Relaxed structures from a DFT study of interstitial Ru in TiO2 (P42/mnm)

They can include metastable forms and reference structures, such as a clean host or a free molecule. Learned potentials proposed many of the starting structures, and made any amorphous part.

A periodic cell (O52RuTi26, charge +4, net moment 2 μB), relaxed in DD-RSH-CAM:
79
Lattice="9.1927 0 -2.9531 0 4.5963 -8.8593 4.5963 9.1927 0" pbc="T T T"
Ti 6.906 7.007 -10.393
O 10.133 12.908 -10.362
O 8.257 5.477 -10.297
O 10.112 8.348 -10.321
O 8.277 10.038 -10.337
Ti 11.484 11.379 -10.264
Ru 2.3 4.597 -8.853
Ti 5.001 4.637 -8.863
O 10.618 6.043 -8.879
O 6.058 6.065 -8.853
O 1.314 6.181 -8.857
O 3.208 7.809 -8.855
O 7.824 7.814 -8.858
Ti 4.598 9.192 -8.852
O 5.989 10.578 -8.85
O 12.399 12.343 -8.871
Ti 9.303 4.704 -8.843
Ti 9.227 9.117 -8.805
O 10.595 10.599 -8.824
O 7.883 12.205 -8.848
O 1.001 3.82 -7.527
O 3.6 5.381 -7.526
O 8.333 5.506 -7.416
Ti 6.944 6.98 -7.351
O 5.517 8.329 -7.372
O 10.111 8.303 -7.362
O 3.699 10.056 -7.364
Ti 11.586 11.509 -7.396
O 5.557 3.732 -7.342
Ti 2.295 7.112 -7.313
O 8.296 10.024 -7.347
O 12.937 10.082 -7.34
Ti 6.935 11.257 -7.324
Ti 9.095 4.568 -5.955
O 3.19 3.151 -5.926
O 7.799 3.194 -5.901
Ti 4.559 4.535 -5.888
O 5.981 6.035 -5.936
O 10.599 6.017 -5.917
O 3.233 7.799 -5.881
O 7.789 7.772 -5.882
Ti 4.62 9.16 -5.893
O 5.991 10.591 -5.876
O 10.59 10.596 -5.899
Ti 9.295 9.222 -5.847
O 5.453 3.708 -4.459
O 10.093 3.766 -4.453
Ti 11.446 6.812 -4.452
Ti 6.854 6.896 -4.497
O 12.832 10.058 -4.457
Ti 2.303 2.302 -4.426
Ti 6.804 2.282 -4.404
O 0.899 3.72 -4.446
O 3.702 5.48 -4.448
O 8.279 5.487 -4.438
O 5.495 8.311 -4.398
O 10.054 8.285 -4.383
O 8.3 10.069 -4.4
Ti 2.344 6.895 -4.346
O 3.206 3.198 -2.969
O 7.794 3.19 -2.975
Ti 4.576 4.63 -2.952
Ti 9.164 4.675 -2.993
O 5.963 5.99 -2.965
Ti 9.088 9.088 -2.953
Ti 4.646 9.264 -2.956
O 1.411 1.446 -2.919
O 5.991 1.447 -2.928
O 10.565 5.976 -2.941
O 7.772 7.747 -2.921
O 12.331 7.723 -2.946
O 3.213 7.754 -2.909
Ti 13.388 9.152 -2.937
Ti 2.261 2.532 -1.521
O 5.497 3.734 -1.482
O 3.68 5.46 -1.473
Ti 6.901 6.678 -1.533
O 3.6 0.777 -1.317
O 5.597 8.407 -1.319

A periodic cell (O52RuTi26, charge +3, net moment 1 μB), relaxed in DD-RSH-CAM:
79
Lattice="9.1927 0 -2.9531 0 4.5963 -8.8593 4.5963 9.1927 0" pbc="T T T"
Ti 6.893 6.99 -10.385
O 8.289 10.027 -10.36
O 10.15 12.92 -10.372
O 8.258 5.476 -10.301
O 10.122 8.366 -10.316
Ti 11.512 11.4 -10.292
Ru 2.307 4.601 -8.861
Ti 4.949 4.59 -8.869
O 6.037 6.038 -8.858
O 10.616 6.04 -8.873
O 1.251 6.262 -8.862
O 3.224 7.804 -8.863
O 7.815 7.804 -8.865
Ti 4.603 9.192 -8.86
O 5.998 10.592 -8.859
O 7.969 12.131 -8.86
O 12.428 12.358 -8.875
Ti 9.266 4.674 -8.835
Ti 9.22 9.141 -8.827
O 10.613 10.614 -8.842
O 1.027 3.809 -7.513
O 3.591 5.392 -7.512
O 5.57 3.738 -7.352
O 8.335 5.5 -7.417
Ti 2.276 7.044 -7.354
Ti 6.939 6.955 -7.358
O 5.52 8.322 -7.381
O 10.117 8.311 -7.376
O 3.715 10.069 -7.377
O 12.94 10.085 -7.352
Ti 6.951 11.339 -7.363
Ti 11.593 11.495 -7.396
O 8.301 10.022 -7.349
O 3.207 3.166 -5.924
O 7.81 3.194 -5.902
Ti 4.582 4.554 -5.888
Ti 9.141 4.579 -5.932
O 5.987 6.029 -5.935
O 10.611 6.028 -5.922
O 3.225 7.804 -5.904
O 7.799 7.769 -5.892
Ti 4.638 9.16 -5.908
Ti 9.268 9.224 -5.88
O 6.014 10.59 -5.894
O 10.602 10.604 -5.914
O 5.471 3.712 -4.465
O 10.11 3.776 -4.467
O 3.716 5.489 -4.451
Ti 11.47 6.845 -4.459
Ti 6.882 6.888 -4.471
O 12.84 10.061 -4.466
Ti 2.308 2.31 -4.438
Ti 6.825 2.299 -4.423
O 0.907 3.721 -4.449
O 8.295 5.486 -4.439
Ti 2.341 6.909 -4.389
O 5.503 8.308 -4.412
O 10.074 8.297 -4.397
O 8.313 10.077 -4.413
O 3.202 3.206 -2.967
O 7.8 3.184 -2.975
Ti 4.583 4.642 -2.952
Ti 9.19 4.646 -2.984
O 5.993 5.991 -2.96
O 10.597 5.994 -2.95
O 12.373 7.762 -2.958
Ti 9.138 9.122 -2.983
Ti 4.648 9.242 -2.97
O 1.415 1.44 -2.938
O 5.984 1.442 -2.94
O 3.232 7.767 -2.927
O 7.793 7.758 -2.942
Ti 13.459 9.208 -2.946
Ti 2.267 2.457 -1.504
O 5.503 3.729 -1.486
O 3.699 5.476 -1.482
Ti 6.944 6.744 -1.506
O 3.589 0.795 -1.35
O 5.622 8.407 -1.353

A periodic cell (O52RuTi26, charge +2), relaxed in DD-RSH-CAM:
79
Lattice="9.1927 0 -2.9531 0 4.5963 -8.8593 4.5963 9.1927 0" pbc="T T T"
Ti 6.884 6.98 -10.361
O 8.293 10.042 -10.356
O 10.168 12.914 -10.379
O 8.238 5.473 -10.295
O 10.118 8.367 -10.312
Ti 11.518 11.398 -10.313
Ti 4.927 4.539 -8.865
Ru 2.314 4.65 -8.861
O 6.035 6.031 -8.854
O 10.61 6.031 -8.865
O 1.173 6.28 -8.864
O 3.223 7.775 -8.863
O 7.807 7.801 -8.863
Ti 4.601 9.187 -8.859
Ti 9.213 9.172 -8.857
O 5.997 10.62 -8.859
O 7.999 12.18 -8.859
O 12.437 12.358 -8.877
Ti 9.235 4.628 -8.834
O 10.61 10.622 -8.843
O 0.994 3.814 -7.482
O 3.644 5.417 -7.463
O 8.326 5.496 -7.408
Ti 2.295 6.94 -7.384
Ti 6.946 6.925 -7.365
O 5.516 8.319 -7.384
O 10.111 8.316 -7.38
O 8.297 10.04 -7.358
O 3.717 10.066 -7.381
O 12.936 10.079 -7.364
Ti 6.927 11.402 -7.365
Ti 11.598 11.468 -7.381
O 5.582 3.735 -7.344
O 3.209 3.181 -5.916
O 7.81 3.186 -5.896
Ti 4.597 4.589 -5.889
Ti 9.175 4.589 -5.902
O 5.993 6.026 -5.924
O 10.603 6.027 -5.923
O 3.214 7.797 -5.907
O 7.805 7.773 -5.897
Ti 4.639 9.146 -5.909
Ti 9.232 9.218 -5.907
O 6.015 10.604 -5.907
O 10.601 10.612 -5.918
O 10.112 3.774 -4.465
Ti 11.456 6.864 -4.464
O 12.825 10.058 -4.472
Ti 2.309 2.319 -4.433
Ti 6.828 2.321 -4.433
O 0.905 3.718 -4.443
O 5.478 3.718 -4.446
O 3.716 5.493 -4.443
O 8.299 5.485 -4.434
Ti 2.319 6.927 -4.426
Ti 6.915 6.876 -4.446
O 5.504 8.307 -4.418
O 10.084 8.303 -4.414
O 8.313 10.08 -4.421
O 3.198 3.202 -2.963
O 7.801 3.176 -2.967
Ti 9.223 4.592 -2.966
O 6.002 6.007 -2.951
O 10.601 5.996 -2.953
O 12.373 7.758 -2.961
Ti 4.642 9.203 -2.96
Ti 9.169 9.166 -2.987
O 1.413 1.429 -2.948
O 5.977 1.435 -2.941
Ti 4.555 4.63 -2.947
O 3.23 7.769 -2.935
O 7.801 7.769 -2.947
Ti 13.471 9.227 -2.948
Ti 2.293 2.346 -1.482
O 5.498 3.729 -1.482
O 3.7 5.477 -1.475
Ti 6.935 6.79 -1.5
O 3.644 0.822 -1.399
O 5.592 8.414 -1.382

A periodic cell (O52RuTi26, charge +1, net moment 1 μB), relaxed in DD-RSH-CAM:
79
Lattice="9.1927 0 -2.9531 0 4.5963 -8.8593 4.5963 9.1927 0" pbc="T T T"
Ti 6.88 6.981 -10.363
O 8.288 10.037 -10.356
O 10.172 12.917 -10.38
O 8.232 5.474 -10.297
O 10.119 8.371 -10.314
Ti 11.517 11.395 -10.315
Ti 4.92 4.549 -8.877
Ru 2.313 4.643 -8.858
O 6.033 6.032 -8.864
O 10.605 6.024 -8.867
O 7.811 7.802 -8.865
Ti 4.606 9.194 -8.857
Ti 9.209 9.165 -8.86
O 5.999 10.614 -8.877
O 8.01 12.175 -8.888
O 12.438 12.354 -8.879
Ti 9.248 4.648 -8.835
O 1.173 6.276 -8.839
O 3.222 7.781 -8.848
O 10.612 10.622 -8.843
O 0.989 3.82 -7.479
O 3.648 5.433 -7.478
O 5.595 3.748 -7.361
O 8.314 5.507 -7.407
Ti 2.305 6.948 -7.396
Ti 6.943 6.921 -7.352
O 5.508 8.308 -7.394
O 10.115 8.31 -7.384
O 8.309 10.037 -7.359
O 3.7 10.059 -7.393
O 12.942 10.09 -7.363
Ti 11.605 11.478 -7.387
Ti 6.948 11.411 -7.347
O 3.246 3.216 -6.024
O 5.98 10.57 -6.008
O 7.811 3.188 -5.895
Ti 4.578 4.565 -5.901
Ti 9.183 4.591 -5.915
O 5.997 6.035 -5.925
O 10.605 6.022 -5.919
O 3.212 7.794 -5.905
O 7.806 7.779 -5.903
Ti 4.669 9.17 -5.91
Ti 9.237 9.208 -5.905
O 10.603 10.61 -5.923
O 5.472 3.708 -4.451
O 10.102 3.777 -4.462
Ti 11.469 6.862 -4.475
O 12.815 10.047 -4.459
Ti 2.311 2.305 -4.433
Ti 6.824 2.31 -4.434
O 0.881 3.739 -4.442
O 3.711 5.482 -4.447
O 8.294 5.492 -4.432
Ti 2.34 6.938 -4.439
Ti 6.903 6.861 -4.433
O 5.508 8.319 -4.419
O 10.095 8.293 -4.416
O 8.335 10.063 -4.424
O 7.801 3.178 -2.972
Ti 9.213 4.602 -2.968
O 6.01 6.014 -2.957
O 10.598 5.995 -2.952
O 7.805 7.777 -2.953
O 12.376 7.761 -2.955
Ti 9.158 9.143 -2.994
Ti 4.666 9.234 -2.951
O 5.978 1.443 -2.942
O 3.235 3.236 -2.86
Ti 4.533 4.602 -2.949
O 3.221 7.756 -2.94
Ti 13.477 9.222 -2.938
O 1.374 1.392 -2.845
Ti 2.288 2.356 -1.496
O 5.515 3.737 -1.475
O 3.707 5.49 -1.469
Ti 6.918 6.787 -1.482
O 3.642 0.814 -1.401
O 5.588 8.395 -1.368

A periodic cell (O52RuTi26), relaxed in DD-RSH-CAM:
79
Lattice="9.1927 0 -2.9531 0 4.5963 -8.8593 4.5963 9.1927 0" pbc="T T T"
O 10.157 12.84 -10.527
O 8.272 5.506 -10.353
Ti 6.99 6.992 -10.356
Ti 11.585 11.378 -10.381
O 10.092 8.391 -10.343
O 8.293 10.138 -10.341
Ti 5.481 4.404 -8.865
Ti 9.228 4.629 -8.856
Ru 3.393 5.264 -8.864
O 1.239 6.097 -8.858
O 6.185 6.079 -8.859
O 3.3 7.534 -8.864
O 7.834 7.869 -8.858
Ti 4.688 9.176 -8.892
Ti 9.214 9.278 -8.852
O 5.987 10.582 -8.864
O 10.595 10.663 -8.861
O 7.693 12.426 -8.862
O 12.271 12.468 -8.864
O 10.456 6.098 -8.802
O 0.87 3.738 -7.363
Ti 11.488 6.916 -7.351
O 5.499 8.297 -7.367
O 10.084 8.366 -7.391
O 3.687 10.038 -7.401
O 8.299 10.14 -7.402
O 12.88 10.079 -7.402
Ti 6.885 11.521 -7.397
O 8.283 5.511 -7.345
Ti 2.19 6.943 -7.336
Ti 7.008 6.978 -7.331
Ti 11.595 11.416 -7.327
O 5.559 3.653 -7.197
O 3.458 5.548 -6.903
O 3.161 3.159 -5.895
O 7.825 3.174 -5.885
Ti 4.576 4.62 -5.878
Ti 9.154 4.58 -5.923
O 6.008 6.03 -5.917
O 10.588 6.024 -5.906
O 7.804 7.821 -5.895
O 3.142 7.853 -5.868
Ti 4.603 9.104 -5.9
Ti 9.199 9.213 -5.925
O 5.957 10.607 -5.923
O 10.616 10.604 -5.883
Ti 2.283 2.245 -4.502
O 0.848 3.734 -4.466
Ti 11.443 6.928 -4.459
O 10.093 8.31 -4.497
O 8.281 10.105 -4.509
Ti 6.788 2.324 -4.391
O 5.469 3.704 -4.359
O 10.084 3.776 -4.428
O 3.69 5.526 -4.359
O 8.273 5.495 -4.439
Ti 6.825 6.835 -4.397
O 5.472 8.305 -4.43
O 12.852 10.055 -4.429
Ti 9.098 0.024 -2.955
O 1.251 1.477 -3.012
O 7.818 3.223 -2.966
O 3.104 3.258 -3
Ti 9.181 4.663 -2.967
O 10.599 6.008 -2.976
O 7.786 7.743 -2.984
O 12.412 7.749 -2.971
Ti 9.143 9.171 -2.983
O 6.021 1.446 -2.935
Ti 4.462 4.565 -2.936
O 5.971 6.029 -2.945
O 3.177 7.787 -2.948
Ti 4.605 9.222 -2.911
O 3.459 0.95 -1.968
Ti 2.184 2.334 -1.539
O 5.5 3.709 -1.474
Ti 6.891 6.915 -1.499
O 5.491 8.346 -1.489
O 3.679 5.431 -1.427

A periodic cell (O52RuTi26, charge +1, net moment 1 μB), relaxed in DD-RSH-CAM:
79
Lattice="9.1927 0 -2.9531 0 4.5963 -8.8593 4.5963 9.1927 0" pbc="T T T"
O 10.175 12.83 -10.601
O 8.276 5.492 -10.355
Ti 11.579 11.36 -10.394
Ti 6.919 6.892 -10.327
O 10.078 8.419 -10.321
O 8.278 10.143 -10.342
Ti 5.336 4.111 -8.863
Ti 9.196 4.608 -8.855
Ru 3.333 5.315 -8.856
O 6.129 5.922 -8.862
O 1.228 6.129 -8.855
O 3.273 7.547 -8.857
O 7.778 7.83 -8.863
Ti 4.688 9.174 -8.888
O 6.013 10.631 -8.864
O 10.53 10.759 -8.857
O 7.905 12.496 -8.853
O 12.256 12.485 -8.872
O 10.465 6.098 -8.799
Ti 9.143 9.258 -8.844
O 0.897 3.751 -7.384
O 8.285 5.5 -7.352
Ti 6.929 6.885 -7.376
O 5.489 8.281 -7.382
O 10.075 8.375 -7.409
O 3.694 10.037 -7.397
O 8.286 10.139 -7.397
O 12.899 10.084 -7.413
Ti 6.874 11.509 -7.362
Ti 11.489 6.922 -7.349
Ti 2.146 6.984 -7.307
Ti 11.596 11.396 -7.306
O 5.582 3.65 -7.121
O 3.504 5.593 -6.958
O 5.98 10.626 -5.953
O 3.171 3.196 -5.891
O 7.835 3.168 -5.871
Ti 9.173 4.602 -5.93
O 6 6.03 -5.903
O 10.587 6.023 -5.908
O 7.788 7.797 -5.917
O 3.135 7.867 -5.858
Ti 4.609 9.1 -5.9
Ti 9.204 9.199 -5.931
O 10.633 10.589 -5.879
Ti 4.6 4.634 -5.843
Ti 2.311 2.288 -4.481
O 0.845 3.728 -4.466
O 10.081 8.306 -4.5
O 8.284 10.108 -4.51
Ti 6.85 2.34 -4.395
O 10.073 3.79 -4.428
O 3.701 5.535 -4.356
O 8.271 5.506 -4.436
Ti 6.9 6.911 -4.444
Ti 11.459 6.905 -4.448
O 5.487 8.315 -4.436
O 12.864 10.061 -4.435
O 5.478 3.72 -4.347
O 6.008 1.429 -2.953
O 1.278 1.482 -3.014
O 3.1 3.275 -3.01
Ti 9.129 4.651 -2.962
O 10.609 5.991 -2.984
O 12.429 7.743 -2.981
O 7.787 7.782 -2.988
Ti 9.186 9.209 -3.019
Ti 9.104 0.012 -2.95
O 7.807 3.206 -2.943
Ti 4.501 4.586 -2.933
O 5.99 6.047 -2.926
O 3.187 7.796 -2.946
Ti 4.609 9.214 -2.911
O 3.515 0.994 -1.897
Ti 2.151 2.37 -1.552
O 5.486 3.691 -1.461
Ti 6.869 6.904 -1.545
O 5.525 8.367 -1.479
O 3.689 5.442 -1.424

A periodic cell (O52RuTi26, charge +4, atomic moments summing to 1.9 μB), relaxed in r2SCAN:
79
Lattice="9.1927 0 -2.9531 0 4.5963 -8.8593 4.5963 9.1927 0" pbc="T T T"
Ti 6.894 6.987 -10.377
O 10.156 12.91 -10.377
O 8.234 5.477 -10.28
O 10.127 8.351 -10.326
O 8.264 10.034 -10.332
Ti 11.496 11.401 -10.28
Ru 2.299 4.596 -8.852
Ti 4.958 4.581 -8.861
O 10.6 6.032 -8.875
O 6.012 6.053 -8.854
O 1.242 6.187 -8.854
O 3.235 7.781 -8.854
O 7.831 7.804 -8.865
Ti 4.597 9.196 -8.853
O 5.962 10.607 -8.853
O 7.956 12.199 -8.852
O 12.436 12.359 -8.872
Ti 9.288 4.668 -8.834
Ti 9.238 9.139 -8.814
O 10.579 10.61 -8.823
O 1.035 3.801 -7.505
O 3.563 5.394 -7.502
O 8.31 5.503 -7.417
Ti 6.942 6.962 -7.37
O 5.537 8.33 -7.38
O 10.128 8.298 -7.368
O 8.28 10.022 -7.353
O 3.683 10.052 -7.362
Ti 11.589 11.504 -7.385
O 5.572 3.728 -7.33
Ti 2.303 7.083 -7.31
O 12.921 10.079 -7.349
Ti 6.928 11.29 -7.332
O 3.201 3.164 -5.926
O 7.808 3.195 -5.884
Ti 4.56 4.561 -5.882
Ti 9.114 4.584 -5.941
O 5.955 6.029 -5.937
O 10.574 6.014 -5.91
O 3.248 7.792 -5.876
O 7.814 7.776 -5.891
Ti 4.628 9.163 -5.9
Ti 9.274 9.207 -5.858
O 5.971 10.597 -5.88
O 10.581 10.594 -5.914
O 5.469 3.709 -4.452
Ti 6.864 6.897 -4.495
O 12.816 10.062 -4.467
Ti 2.3 2.302 -4.425
Ti 6.801 2.286 -4.413
O 0.914 3.71 -4.425
O 10.109 3.768 -4.447
O 3.681 5.485 -4.438
O 8.262 5.492 -4.43
Ti 11.445 6.828 -4.432
Ti 2.337 6.895 -4.351
O 5.517 8.305 -4.406
O 10.077 8.288 -4.382
O 8.282 10.08 -4.42
O 3.226 3.193 -2.966
O 7.81 3.18 -2.977
Ti 9.154 4.651 -2.983
O 5.952 5.997 -2.972
Ti 9.102 9.126 -2.963
Ti 4.639 9.234 -2.963
O 1.398 1.434 -2.92
O 5.953 1.431 -2.925
Ti 4.574 4.625 -2.945
O 10.56 5.986 -2.933
O 12.376 7.735 -2.946
O 3.24 7.761 -2.909
O 7.789 7.759 -2.924
Ti 13.43 9.207 -2.937
Ti 2.27 2.499 -1.516
O 5.514 3.739 -1.482
O 3.659 5.46 -1.469
Ti 6.897 6.706 -1.537
O 3.564 0.796 -1.339
O 5.633 8.395 -1.343
